Tetragonal PbSiS4 from first principles

PbSiS4 was derived from GeSiS4 (P-4m2; itself made from GeS2 by substitution) by replacing Ge by Pb.

PBE+D3(BJ): plane-wave DFT (our DFT code), gave the structure
G0W0@PBE: many-body GW (VASP), at the PBE+D3(BJ) geometry
SevenNet-l3i5+D3(BJ): machine-learned potential, relaxed for itself

Computing times, on virtual CPUs of a shared Intel Xeon (Granite Rapids) server
Method | k-points | One run
PBE+D3(BJ) (our DFT code) | 8×8×3 | 24 s on 1 CPU
r2SCAN+rVV10 (our DFT code) | 8×8×3 | 35 s on 1 CPU
HSEsol (VASP) | 5×5×2 | not given
G0W0@PBE (VASP) | 4×4×1 | not given
SevenNet-l3i5+D3(BJ) | n/a | under 1 s on 1 CPU
One run is the wall time to compute the 6-atom cell from scratch, at fixed geometry with those k-points, plus any analysis of its bands, orbitals and charges, which differs between methods.

A machine-learned potential finds that this structure, once disturbed, distorts and gains at least 87 meV per atom. The G0W0@PBE gap is rough, as its k-mesh is coarse. Spin-orbit coupling is left out of the properties listed below, though the crystal holds Pb. The formation energy's elemental references include the S8 molecule.

data_PbSiS4
_symmetry_space_group_name_H-M 'P-4m2'
_symmetry_Int_Tables_number 115
_cell_length_a 3.587
_cell_length_b 3.587
_cell_length_c 10.91
_cell_angle_alpha 90
_cell_angle_beta 90
_cell_angle_gamma 90
loop_
_atom_site_label
_atom_site_fract_x
_atom_site_fract_y
_atom_site_fract_z
Si1 0 0 0.5
S1 0.5 0 0.1569
S2 0 0.5 0.3818
Pb1 0.5 0.5 0

Property | PBE+D3(BJ) | G0W0@PBE | SevenNet-l3i5+D3(BJ)
Band gap (eV) | 0.54 | 1.34 | n/a
Formation energy (eV/atom) | −0.275 | n/a | −0.242
Volume per atom (Å³) | 23.39 | n/a | 22.82
Bulk modulus (GPa) | 30 | n/a | n/a

In PBE+D3(BJ) the gap is indirect; the valence edge is mainly S p.

At 0 K, PBE+D3(BJ) finds no imaginary vibration at the zone centre, though SevenNet-l3i5+D3(BJ) finds it unstable, with imaginary vibration at the zone centre (down to 63i cm⁻¹).